Relaxed structures: Ba2MgWO6

Hydrostatic pressure was applied to Ba2MgWO6. The atoms and the lattice relaxed at each pressure.

Ba2MgWO6 (Fm-3m), relaxed in PBEsol (Quantum ESPRESSO):
{"group": "Fm-3m", "cell": {"a": 8.088}, "sites": [["Ba", "8c", 0.25, 0.25, 0.25], ["Mg", "4b", 0, 0, 0.5], ["O", "24e", 0, 0, 0.2392], ["W", "4a", 0, 0, 0]]}

Ba2MgWO6 (Fm-3m), relaxed in BLYP (SIESTA):
{"group": "Fm-3m", "cell": {"a": 8.29}, "sites": [["Ba", "8c", 0.25, 0.25, 0.25], ["Mg", "4b", 0, 0, 0.5], ["O", "24e", 0, 0, 0.2375], ["W", "4a", 0, 0, 0]]}

Ba2MgWO6 (Fm-3m), at 2.5 GPa, relaxed in PBEsol (Quantum ESPRESSO):
{"group": "Fm-3m", "cell": {"a": 8.041}, "sites": [["Ba", "8c", 0.25, 0.25, 0.25], ["Mg", "4b", 0, 0, 0.5], ["O", "24e", 0, 0, 0.24], ["W", "4a", 0, 0, 0]]}

Ba2MgWO6 (Fm-3m), at 2.5 GPa, relaxed in BLYP (SIESTA):
{"group": "Fm-3m", "cell": {"a": 8.235}, "sites": [["Ba", "8c", 0.25, 0.25, 0.25], ["Mg", "4b", 0, 0, 0.5], ["O", "24e", 0, 0, 0.2384], ["W", "4a", 0, 0, 0]]}

Ba2MgWO6 (Fm-3m), at 5 GPa, relaxed in PBEsol (Quantum ESPRESSO):
{"group": "Fm-3m", "cell": {"a": 7.997}, "sites": [["Ba", "8c", 0.25, 0.25, 0.25], ["Mg", "4b", 0, 0, 0.5], ["O", "24e", 0, 0, 0.2407], ["W", "4a", 0, 0, 0]]}

Ba2MgWO6 (Fm-3m), at 5 GPa, relaxed in BLYP (SIESTA):
{"group": "Fm-3m", "cell": {"a": 8.184}, "sites": [["Ba", "8c", 0.25, 0.25, 0.25], ["Mg", "4b", 0, 0, 0.5], ["O", "24e", 0, 0, 0.2392], ["W", "4a", 0, 0, 0]]}

Ba2MgWO6 (Fm-3m), at 10 GPa, relaxed in PBEsol (Quantum ESPRESSO):
{"group": "Fm-3m", "cell": {"a": 7.919}, "sites": [["Ba", "8c", 0.25, 0.25, 0.25], ["Mg", "4b", 0, 0, 0.5], ["O", "24e", 0, 0, 0.242], ["W", "4a", 0, 0, 0]]}

Ba2MgWO6 (Fm-3m), at 10 GPa, relaxed in BLYP (SIESTA):
{"group": "Fm-3m", "cell": {"a": 8.092}, "sites": [["Ba", "8c", 0.25, 0.25, 0.25], ["Mg", "4b", 0, 0, 0.5], ["O", "24e", 0, 0, 0.2406], ["W", "4a", 0, 0, 0]]}
